Relaxed structures: RuCo2Ni3Al6

Films of RuCo2Ni3Al6 with (100) faces were cut to different thicknesses. Each has the bulk's composition, and bare surfaces. Indices refer to the conventional cell of the ordered crystal (P2/m). On the tetragonal axes of the simpler crystal in which Co and Ru aren't told apart, (100) is of the type {102}. The in-plane lattice was held at the bulk's, and all atoms relaxed.

RuCo2Ni3Al6 (P2/m), spin-polarized, relaxed in r2SCAN:
{"group": "P2/m", "cell": {"a": 6.344, "b": 2.937, "c": 8.06, "beta": 107.71}, "sites": [["Al", "2m", 0.1623, 0, 0.412], ["Al", "2m", 0.1643, 0, 0.9189], ["Al", "2m", 0.4935, 0, 0.2454], ["Co", "2n", 0.1609, 0.5, 0.1628], ["Ni", "1e", 0.5, 0.5, 0], ["Ni", "2n", 0.1671, 0.5, 0.6696], ["Ru", "1h", 0.5, 0.5, 0.5]]}

The (100) surface of RuCo2Ni3Al6 (P2/m), 6.0 Å film, spin-polarized, relaxed in PBEsol:
12
Lattice="2.9383 0 0 0 8.0351 0 0 0 17.0771" pbc="T T F"
Al 0 3.016 6.443
Al 0 7.095 6.399
Co 1.469 0.995 6.624
Ni 1.469 5.11 6.617
Al 0 1.031 8.53
Ru 1.469 3.072 8.539
Al 0 5.113 8.547
Ni 1.469 7.089 8.539
Ni 1.469 1.033 10.46
Co 1.469 5.149 10.453
Al 0 3.128 10.634
Al 0 7.084 10.678

The (100) surface of RuCo2Ni3Al6 (P2/m), 12.1 Å film, spin-polarized, relaxed in PBEsol:
24
Lattice="2.9383 0 0 0 8.0351 0 0 0 23.1028" pbc="T T F"
Al 0 3.024 6.445
Al 0 7.089 6.384
Co 1.469 1.002 6.612
Ni 1.469 5.105 6.627
Al 0 1.035 8.506
Ru 1.469 3.074 8.564
Al 0 5.112 8.555
Ni 1.469 7.083 8.561
Ni 1.469 1.065 10.554
Al 0 3.138 10.572
Co 1.469 5.148 10.577
Al 0 7.105 10.56
Al 0 1.115 12.531
Ni 1.469 3.188 12.549
Al 0 5.183 12.542
Co 1.469 7.14 12.526
Ru 1.469 1.179 14.539
Ni 1.469 5.205 14.542
Al 0 7.176 14.548
Al 0 3.218 14.597
Co 1.469 3.25 16.491
Ni 1.469 7.182 16.476
Al 0 1.229 16.658
Al 0 5.199 16.719

The (100) surface of RuCo2Ni3Al6 (P2/m), 12.1 Å film, spin-polarized, relaxed in r2SCAN (doubtful):
24
Lattice="2.9372 0 0 0 8.0598 0 0 0 23.1028" pbc="T T F"
Al 0 7.083 6.413
Co 1.469 1.001 6.508
Al 0 3.053 6.461
Ni 1.469 5.116 6.626
Al 0 1.033 8.464
Ru 1.469 3.067 8.564
Al 0 5.116 8.562
Ni 1.469 7.105 8.564
Ni 1.469 1.063 10.542
Al 0 3.146 10.577
Co 1.469 5.158 10.578
Al 0 7.123 10.562
Al 0 1.12 12.526
Al 0 5.202 12.541
Co 1.469 7.168 12.525
Ni 1.469 3.203 12.561
Ru 1.469 1.199 14.539
Ni 1.469 5.221 14.538
Al 0 7.21 14.541
Al 0 3.233 14.638
Ni 1.469 7.21 16.477
Al 0 1.213 16.641
Co 1.469 3.265 16.595
Al 0 5.243 16.69

The (100) surface of RuCo2Ni3Al6 (P2/m), 18.1 Å film, spin-polarized, relaxed in PBEsol:
36
Lattice="2.9383 0 0 0 8.0351 0 0 0 29.1286" pbc="T T F"
Al 0 3.012 6.443
Al 0 7.08 6.385
Co 1.469 0.993 6.613
Ni 1.469 5.097 6.633
Al 0 1.024 8.505
Ru 1.469 3.064 8.563
Al 0 5.103 8.561
Ni 1.469 7.073 8.569
Ni 1.469 1.05 10.553
Al 0 3.124 10.57
Co 1.469 5.135 10.586
Al 0 7.093 10.566
Al 0 1.105 12.527
Ni 1.469 3.166 12.546
Al 0 5.169 12.543
Co 1.469 7.133 12.539
Al 0 7.178 14.54
Ru 1.469 1.181 14.564
Al 0 3.218 14.589
Ni 1.469 5.198 14.564
Al 0 1.257 16.602
Co 1.469 3.264 16.589
Al 0 5.227 16.585
Ni 1.469 7.231 16.582
Co 1.469 5.262 18.543
Ni 1.469 1.312 18.575
Al 0 3.304 18.562
Al 0 7.273 18.558
Al 0 1.338 20.623
Ni 1.469 3.323 20.559
Al 0 5.294 20.567
Ru 1.469 7.332 20.565
Co 1.469 1.369 22.516
Ni 1.469 5.3 22.496
Al 0 3.316 22.743
Al 0 7.385 22.686

The (100) surface of RuCo2Ni3Al6 (P2/m), 18.1 Å film, spin-polarized, relaxed in r2SCAN (doubtful):
36
Lattice="2.9372 0 0 0 8.0598 0 0 0 29.1286" pbc="T T F"
Al 0 3.071 6.446
Al 0 7.105 6.419
Co 1.469 1.023 6.503
Ni 1.469 5.138 6.621
Al 0 1.05 8.457
Ru 1.469 3.087 8.549
Al 0 5.135 8.558
Ni 1.469 7.125 8.564
Ni 1.469 1.077 10.527
Al 0 3.152 10.563
Co 1.469 5.164 10.575
Al 0 7.133 10.559
Al 0 1.116 12.519
Ni 1.469 3.184 12.545
Al 0 5.2 12.539
Co 1.469 7.172 12.521
Al 0 7.203 14.529
Ru 1.469 1.184 14.564
Al 0 3.226 14.6
Ni 1.469 5.214 14.564
Al 0 1.253 16.609
Co 1.469 3.256 16.607
Al 0 5.229 16.59
Ni 1.469 7.245 16.584
Ni 1.469 1.292 18.602
Al 0 3.296 18.57
Co 1.469 5.265 18.553
Al 0 7.277 18.566
Ni 1.469 3.304 20.564
Al 0 5.293 20.57
Ru 1.469 7.342 20.579
Al 0 1.319 20.671
Ni 1.469 5.291 22.507
Co 1.469 1.346 22.625
Al 0 3.324 22.71
Al 0 7.357 22.683
